Relaxed structures: MnFe5Se6

The amount of In in MnFe5Se6 was varied, by putting it in place of one Fe atom (site 2 of 3) in cells of 36 and 12 atoms. In each cell the atoms and the lattice relaxed.

In substituting for Fe (site 2 of 3) in MnFe5Se6 (P-3m1), 6.67% In, spin-polarized, relaxed in LDA (doubtful):
{"group": "P31m", "cell": {"a": 6.33, "c": 15.125}, "sites": [["Fe", "1a", 0, 0, 0.1645], ["Fe", "1a", 0, 0, 0.3313], ["Fe", "1a", 0, 0, 0.5036], ["Fe", "1a", 0, 0, 0.838], ["Fe", "2b", "1/3", "2/3", 0.1716], ["Fe", "2b", "1/3", "2/3", 0.3319], ["Fe", "2b", "1/3", "2/3", 0.4882], ["Fe", "2b", "1/3", "2/3", 0.6611], ["Fe", "2b", "1/3", "2/3", 0.8415], ["In", "1a", 0, 0, 0.6686], ["Mn", "1a", 0, 0, 0.0045], ["Mn", "2b", "1/3", "2/3", 0.0039], ["Se", "3c", 0, 0.3273, 0.9107], ["Se", "3c", 0, 0.3282, 0.2507], ["Se", "3c", 0, 0.3573, 0.5676], ["Se", "3c", 0, 0.6383, 0.7576], ["Se", "3c", 0, 0.6633, 0.0963], ["Se", "3c", 0, 0.6815, 0.4147]]}

In substituting for Fe (site 2 of 3) in MnFe5Se6 (P-3m1), 20% In, spin-polarized, relaxed in LDA:
12
Lattice="1.7842 3.0903 0 -3.5684 0 0 0 0 17.1354" pbc="T T T"
Se 0 2.06 1.063
Fe 0 0 2.159
Se -1.784 1.03 3.379
In 0 0 5.73
Se 0 2.06 8.132
Fe 0 0 9.291
Se -1.784 1.03 10.509
Fe 0 0 11.742
Se 0 2.06 12.943
Fe 0 0 14.26
Se -1.784 1.03 15.378
Mn 0 0 16.794
